Crystal record: BaSb2 (P6/mmm)

BaSb2 was built from BaSi2 (P6/mmm) by replacing Si by Sb.

Method
GPAW relaxed the cell in PBEsol, with GPAW's PBE PAW data sets, plane waves to 550 eV, Gaussian smearing of 0.1 eV. A copy was also relaxed with the machine-learned potential PET-MAD-S 1.6 and r2SCAN+D3(BJ) (VASP).

Computing times, on virtual CPUs of a shared server
Method | k-points | One run
PBEsol (GPAW) | 10×10×7 | 81 s on 2 CPUs
r2SCAN+D3(BJ) (VASP) | 10×10×7 | not given
PET-MAD-S 1.6 | n/a | under 1 s on 1 CPU
One run is the wall time to compute the 3-atom cell from scratch, at fixed geometry with those k-points, plus any analysis of its bands, orbitals and charges, which differs between methods.

The cell's proportions changed by 37% as it relaxed. A machine-learned potential finds that this structure, once disturbed, distorts and gains at least 27 meV per atom. The density of states is a broadened average over interpolated bands, and can be 20% or more from the value at the Fermi level itself. PBEsol: This metal's shear constants change too much with the k-mesh or smearing to give. The Fermi velocity is from interpolated bands, which at times puts it 10 to 20% too low.

Properties
Property | Method and value
Formation energy (eV/atom) | PBEsol gives −0.667, PET-MAD-S 1.6 gives −0.817
Volume per atom (Å³) | PBEsol gives 34.61, PET-MAD-S 1.6 gives 36.71, r2SCAN+D3(BJ) gives 36.04
Bulk modulus (GPa) | PBEsol gives 38, PET-MAD-S 1.6 gives 35
Density of states at E_F (states/eV per atom) | PBEsol gives 0.55, r2SCAN+D3(BJ) gives 0.55
Mean Fermi velocity (10⁵ m/s) | PBEsol gives 5.3, r2SCAN+D3(BJ) gives 4.8

It has no band gap in PBEsol, and the states at the Fermi level are mainly Sb p.

Experiment
A sample of this composition has been made, with a cell that fits P21/m (quoted by COD entry 8100903, 2001).

Stability
At 0 K, PBEsol finds it unstable, with imaginary vibration at the zone centre (down to 53i cm⁻¹).

Structure
The crystal is hexagonal (P6/mmm). Its primitive cell in fractional coordinates:
a, b, c = 5.117, 5.117, 4.579 Å; α, β, γ = 90°, 90°, 120°
Sb 0.6667 0.3333 0.5
Sb 0.3333 0.6667 0.5
Ba 0 0 0